Monoclinic Fe6CoNiB8 from first principles

This crystal was built from Fe3NiB4 (Imm2; itself made from FeB by substitution) by replacing 50% of the Ni by Co in an ordered pattern.

Method
Structure relaxed by PBEsol in the program VASP. Relaxed separately: the machine-learned potential MACE-MPA-0.

Computing times, on virtual CPUs of a shared Intel Xeon server
Method | k-points | One run
PBEsol (VASP) | 7×7×7 | 2.7 min on 16 CPUs
MACE-MPA-0 | n/a | under 1 s on 1 CPU
One run is the wall time to compute the 16-atom cell from scratch, at fixed geometry with those k-points, plus any analysis of its bands, orbitals and charges, which differs between methods.

Bulk Fe6CoNiB8 was computed with parallel spins. At its relaxed geometry under PBEsol, one antiparallel start ends about 30 meV per magnetic atom higher, and no other order was tried.

Structure
The crystal is monoclinic (C2). Its primitive cell in extended XYZ format, in Å:
16
Lattice="0 2.8985 2.9132 0 -2.8985 2.9132 7.3476 1.4493 -1.4566" pbc="T T T"
B 4.943 0 0
B 4.989 0 2.913
B 1.319 1.487 2.913
B 1.319 -1.487 2.914
B 6.022 1.456 2.897
B 6.022 1.442 0.017
B 2.39 1.449 1.457
B 2.389 -1.449 1.457
Fe 4.468 1.449 1.457
Fe 4.46 -1.449 1.457
Fe 0.809 0.001 4.318
Fe 0.809 -0.001 1.509
Fe 6.55 2.926 1.458
Fe 6.55 -0.027 1.455
Co 2.838 0 0
Ni 2.901 0 2.913

Stability
At 0 K, MACE-MPA-0 finds no imaginary vibration in a supercell of 64 atoms. Its PBEsol energy of mixing from Fe3NiB4 and Fe3CoB4 in the Imm2 structure is −4 meV/atom.

Properties
Method | Formation energy (eV/atom) | Spin moment per atom (μB) | Volume per atom (Å³) | Bulk modulus (GPa)
PBEsol | −0.439 | 0.45 | 7.76 | n/a
MACE-MPA-0 | −0.344 | n/a | 7.79 | 249

It has no band gap in PBEsol, and the states at the Fermi level are mainly Fe d.